Trigonal As8Se3S from first principles

As8Se3S was built from Bi8Se3S (P3m1; itself made from Bi2Se by substitution) by replacing Bi by As.

Structure relaxed by PBE+D3(BJ) in the program VASP.

Computing times, on virtual CPUs of a shared server
Method | k-points | One run
PBE+D3(BJ) (VASP) | 9×9×2 | 2.8 min on 1 CPU
One run is the wall time to compute the 12-atom cell from scratch, at fixed geometry with those k-points, plus any analysis of its bands, orbitals and charges, which differs between methods.

The density of states is a broadened average over interpolated bands, and can be 20% or more from the value at the Fermi level itself. The formation energy's elemental references include the S8 molecule.

Formation energy (eV/atom): PBE+D3(BJ) gives −0.041
Volume per atom (Å³): PBE+D3(BJ) gives 20.91
Density of states within 0.4 eV of E_F (states/eV per atom): PBE+D3(BJ) gives 0.39

It has no band gap in PBE+D3(BJ), and the states at the Fermi level are mainly As p and Se p.

The crystal is trigonal (P3m1). Its primitive cell in POSCAR format:
As8Se3S
1.0
0 1.8466 -3.1984
0 1.8466 3.1984
21.2463 0 0
S Se As
1 3 8
Direct
0 0 0.2144
0.6667 0.3333 0.7854
0.3333 0.6667 0.3582
0.3333 0.6667 0.6345
0.6667 0.3333 0.5283
0 0 0.4646
0.6667 0.3333 0.2837
0 0 0.7096
0.6667 0.3333 0.0572
0 0 0.9535
0.3333 0.6667 0.1211
0.3333 0.6667 0.8895